Relaxed structures: TiCoNiAl

In TiCoNiAl, every Ni atom was replaced by Ag or Ir. Each began in the structure of TiCoNiAl, and the atoms and the lattice relaxed within its symmetry.

TiCoAgAl (P4mm), spin-polarized, relaxed in PBE (VASP):
{"group": "P4mm", "cell": {"a": 2.874, "c": 7.091}, "sites": [["Ag", "1a", 0, 0, 0.5157], ["Al", "1b", 0.5, 0.5, 0.7889], ["Co", "1a", 0, 0, 0.9877], ["Ti", "1b", 0.5, 0.5, 0.2077]]}

TiCoIrAl (P4mm), spin-polarized, relaxed in PBE (VASP):
{"group": "P4mm", "cell": {"a": 2.999, "c": 6.021}, "sites": [["Al", "1b", 0.5, 0.5, 0.7635], ["Co", "1a", 0, 0, 0.9987], ["Ir", "1a", 0, 0, 0.5028], ["Ti", "1b", 0.5, 0.5, 0.2349]]}

TiCoIrAl (P4mm), held on the lattice of TiCoNiAl, relaxed in PBE (VASP):
{"group": "P4mm", "cell": {"a": 2.985, "c": 5.735}, "sites": [["Al", "1b", 0.5, 0.5, 0.7642], ["Co", "1a", 0, 0, 0.0011], ["Ir", "1a", 0, 0, 0.5038], ["Ti", "1b", 0.5, 0.5, 0.2309]]}
